Crystal record: NbW3SSe7 (P3m1)

The starting structure is that of WSe2 (P6_3/mmc), with 1/8 of the Se replaced by S and 1/4 of the W replaced by Nb in one ordered arrangement.

We optimised the atoms and lattice with plane-wave PBE+D3(BJ) in VASP, keeping the symmetry.

Computing times, on virtual CPUs of a shared server
Method | k-points | One run
PBE+D3(BJ) (VASP) | 11×11×1 | 3.5 min on 2 CPUs
One run is the wall time to compute the 12-atom cell from scratch, at fixed geometry with those k-points, plus any analysis of its bands, orbitals and charges, which differs between methods.

The density of states is a broadened average over interpolated bands, and can be 20% or more from the value at the Fermi level itself. The orbitals' densities at the program's own Fermi level add up to more than the PBE+D3(BJ) density of states. Two such values in three are over 10% too low, and some by half. The formation energy's elemental references include the S8 molecule. The k-mesh alone can make changes of about 3% in the density of states, so its trend here is hardly resolved.

The crystal is trigonal (P3m1). Its primitive cell in POSCAR format:
NbW3SSe7
1.0
2.855 1.6483 0
-2.855 1.6483 0
0 0 25.2663
S Se Nb W
1 7 1 3
Direct
0.6667 0.3333 0.8109
0.6667 0.3333 0.4441
0 0 0.1902
0.6667 0.3333 0.3073
0 0 0.0572
0.6667 0.3333 0.9376
0 0 0.694
0 0 0.5611
0 0 0.3757
0.6667 0.3333 0.1237
0 0 0.8706
0.6667 0.3333 0.6276

Property | PBE+D3(BJ)
Formation energy (eV/atom) | −0.662
Volume per atom (Å³) | 19.82
Density of states within 0.4 eV of E_F (states/eV per atom) | 0.22

It has no band gap in PBE+D3(BJ), and the states at the Fermi level are mainly Nb d and Se p. The tight-binding model GFN1-xTB disagrees on the volume per atom, giving 18.29 Å³.